Relaxed structures: AlSb

In AlSb, one Al atom in 18 was replaced by Si, Ti or Ge. All runs used one cell of 36 atoms, in which the atoms and the lattice relaxed.

Si substituting for Al in AlSb (P3m1), 1 in 18, relaxed in PBEsol (VASP):
{"group": "R3m", "cell": {"a": 13.083, "c": 21.298}, "sites": [["Al", "3a", 0, 0, 0.0547], ["Al", "3a", 0, 0, 0.3896], ["Al", "9b", 0.2214, 0.1107, 0.2222], ["Al", "9b", 0.2218, 0.4435, 0.2244], ["Al", "9b", 0.2218, 0.1109, 0.8879], ["Al", "18c", 0.0008, 0.3323, 0.0554], ["Sb", "3a", 0, 0, 0.2644], ["Sb", "3a", 0, 0, 0.6001], ["Sb", "3a", 0, 0, 0.9292], ["Sb", "9b", 0.2213, 0.1107, 0.4319], ["Sb", "9b", 0.2213, 0.1107, 0.0969], ["Sb", "9b", 0.222, 0.4441, 0.4284], ["Sb", "18c", 0.0006, 0.3325, 0.93], ["Si", "3a", 0, 0, 0.7242]]}

Ti substituting for Al in AlSb (P3m1), 1 in 18, spin-polarized, relaxed in PBEsol (VASP):
{"group": "R3m", "cell": {"a": 13.073, "c": 21.491}, "sites": [["Al", "3a", 0, 0, 0.0552], ["Al", "3a", 0, 0, 0.3885], ["Al", "9b", 0.2217, 0.4433, 0.5561], ["Al", "9b", 0.222, 0.444, 0.2214], ["Al", "9b", 0.2221, 0.1111, 0.2219], ["Al", "18c", 0.0004, 0.3333, 0.0554], ["Sb", "3a", 0, 0, 0.2639], ["Sb", "3a", 0, 0, 0.5966], ["Sb", "3a", 0, 0, 0.9305], ["Sb", "9b", 0.2214, 0.4428, 0.4315], ["Sb", "9b", 0.2222, 0.1111, 0.0972], ["Sb", "9b", 0.2222, 0.4444, 0.0969], ["Sb", "18c", 0.0003, 0.334, 0.9308], ["Ti", "3a", 0, 0, 0.7225]]}

Ge substituting for Al in AlSb (P3m1), 1 in 18, relaxed in PBEsol (VASP):
{"group": "R3m", "cell": {"a": 13.077, "c": 21.45}, "sites": [["Al", "3a", 0, 0, 0.0548], ["Al", "3a", 0, 0, 0.3892], ["Al", "9b", 0.2218, 0.4436, 0.2227], ["Al", "9b", 0.2218, 0.1109, 0.222], ["Al", "9b", 0.2219, 0.4438, 0.5553], ["Al", "18c", 0.0005, 0.3347, 0.7219], ["Ge", "3a", 0, 0, 0.7232], ["Sb", "3a", 0, 0, 0.2643], ["Sb", "3a", 0, 0, 0.5963], ["Sb", "3a", 0, 0, 0.9296], ["Sb", "9b", 0.2198, 0.4397, 0.4307], ["Sb", "9b", 0.2219, 0.1109, 0.4312], ["Sb", "9b", 0.2219, 0.1109, 0.0972], ["Sb", "18c", 0.0001, 0.3338, 0.5972]]}
